Relaxed structures: CaSnSe2

Biaxial strain was applied to CaSnSe2 in the (11-20) plane. Positive strain is tensile. Indices refer to the conventional cell of the ordered crystal (R-3m). On the cubic axes of the simpler crystal in which Sn and Ca aren't told apart, (11-20) is of the type {110}. The atoms and the rest of the lattice relaxed, so that the only stress is the imposed one.

CaSnSe2 (R-3m), +0.75% biaxial strain in the (11-20) plane, relaxed in PBE (VASP):
{"group": "C2/m", "cell": {"a": 7.437, "b": 4.239, "c": 7.508, "beta": 109.28}, "sites": [["Ca", "2a", 0, 0, 0], ["Se", "4i", 0.2472, 0.5, 0.2422], ["Sn", "2d", 0, 0.5, 0.5]]}

CaSnSe2 (R-3m), +1.5% biaxial strain in the (11-20) plane, relaxed in PBE (VASP):
{"group": "C2/m", "cell": {"a": 7.493, "b": 4.216, "c": 7.564, "beta": 109.28}, "sites": [["Ca", "2a", 0, 0, 0], ["Se", "4i", 0.247, 0.5, 0.2424], ["Sn", "2d", 0, 0.5, 0.5]]}

CaSnSe2 (R-3m), +2.25% biaxial strain in the (11-20) plane, relaxed in PBE (VASP):
{"group": "C2/m", "cell": {"a": 7.548, "b": 4.194, "c": 7.62, "beta": 109.28}, "sites": [["Ca", "2a", 0, 0, 0], ["Se", "4i", 0.2469, 0.5, 0.2425], ["Sn", "2d", 0, 0.5, 0.5]]}

CaSnSe2 (R-3m), +2.25% biaxial strain in the (11-20) plane, other dimensions held, relaxed in PBE (VASP):
{"group": "C2/m", "cell": {"a": 7.548, "b": 4.262, "c": 7.62, "beta": 109.28}, "sites": [["Ca", "2a", 0, 0, 0], ["Se", "4i", 0.2471, 0.5, 0.2426], ["Sn", "2d", 0, 0.5, 0.5]]}
